Relaxed structures: InGaAl4N6

One point defect at a time was put into InGaAl4N6: N vacancy (site 3 of 6); N vacancy (site 5 of 6). The perfect cell has 36 atoms. Its lattice was held, and the atoms relaxed.

InGaAl4N6 (Cm), relaxed in PBE (VASP):
{"group": "Cm", "cell": {"a": 11.833, "b": 3.206, "c": 7.613, "beta": 104.7}, "sites": [["Al", "2a", 0.0519, 0.5, 0.1051], ["Al", "2a", 0.2793, 0, 0.0502], ["Al", "2a", 0.3907, 0.5, 0.7833], ["Al", "2a", 0.4464, 0.5, 0.3879], ["Ga", "2a", 0.1068, 0.5, 0.7319], ["In", "2a", 0.2227, 0, 0.4421], ["N", "2a", 0.0859, 0, 0.5777], ["N", "2a", 0.1448, 0, 0.1536], ["N", "2a", 0.2659, 0.5, 0.9059], ["N", "2a", 0.338, 0.5, 0.5295], ["N", "2a", 0.4296, 0, 0.2369], ["N", "2a", 0.4782, 0, 0.8558]]}

A neutral N vacancy (site 3 of 6) in InGaAl4N6 (Cm), 36-atom cell, spin-polarized, relaxed in PBE (VASP):
35
Lattice="-1.9201 0 7.3671 -5.9166 -4.8085 0.0092 5.9166 -4.8085 -0.0092" pbc="T T T"
Al 3.221 -6.411 0.359
Al -2.705 -4.82 0.372
Al 3.212 -3.194 0.363
Al 0.391 -1.603 0.704
Al 0.41 -8.014 0.777
Al 0.41 -4.808 0.777
N 1.422 -6.411 1.123
N -4.507 -4.821 1.096
N 1.41 -3.193 1.087
N -1.29 -1.603 1.738
N -1.291 -8.02 1.753
N -1.291 -4.803 1.753
Al -1.377 -6.411 2.86
Al 4.551 -4.815 2.857
Al -1.366 -3.199 2.866
In 1.784 -3.207 3.241
In 1.777 -6.411 3.254
In -4.133 -4.807 3.25
N -2.934 -6.411 3.895
N 2.998 -4.826 3.916
N -2.918 -3.188 3.925
N -0.098 -6.411 4.264
N -6.002 -4.821 4.274
N -0.086 -3.194 4.265
Ga -0.144 -8.026 5.385
Ga -0.144 -4.797 5.385
Ga -0.171 -1.603 5.456
Al -2.789 -6.411 5.763
Al 3.093 -4.781 5.777
Al -2.824 -3.233 5.786
N -1.898 -8.018 6.306
N -1.898 -4.805 6.306
N -4.458 -6.411 6.694
N 1.4 -4.804 6.675
N -4.516 -3.21 6.684

A neutral N vacancy (site 5 of 6) in InGaAl4N6 (Cm), 36-atom cell, spin-polarized, relaxed in PBE (VASP):
35
Lattice="-1.9201 0 7.3671 -5.9166 -4.8085 0.0092 5.9166 -4.8085 -0.0092" pbc="T T T"
Al 3.163 -6.428 0.389
Al -2.725 -4.809 0.371
Al 3.163 -3.189 0.389
Al 0.438 -7.99 0.777
Al 0.416 -4.809 0.786
Al 0.438 -1.627 0.777
N -4.518 -4.809 1.142
N 1.408 -6.413 1.166
N 1.408 -3.204 1.166
N -1.277 -7.976 1.707
N -1.305 -4.809 1.741
N -1.277 -1.641 1.707
Al 4.586 -4.809 2.67
Al -1.351 -6.4 2.854
Al -1.351 -3.217 2.854
In 1.939 -6.2 3.328
In -4.147 -4.809 3.271
In 1.939 -3.417 3.328
N -2.939 -6.454 3.892
N -2.939 -3.163 3.892
N -0.048 -6.398 4.234
N -6.128 -4.809 4.214
N -0.048 -3.219 4.234
Ga -0.154 -8.001 5.35
Ga -0.154 -4.809 5.388
Ga -0.154 -1.616 5.35
Al -2.82 -6.413 5.774
Al -2.82 -3.204 5.774
Al 3.071 -4.809 5.905
N -1.91 -8.013 6.296
N -1.92 -4.809 6.305
N -1.91 -1.604 6.296
N -4.539 -6.407 6.666
N 1.363 -4.809 6.734
N -4.539 -3.21 6.666
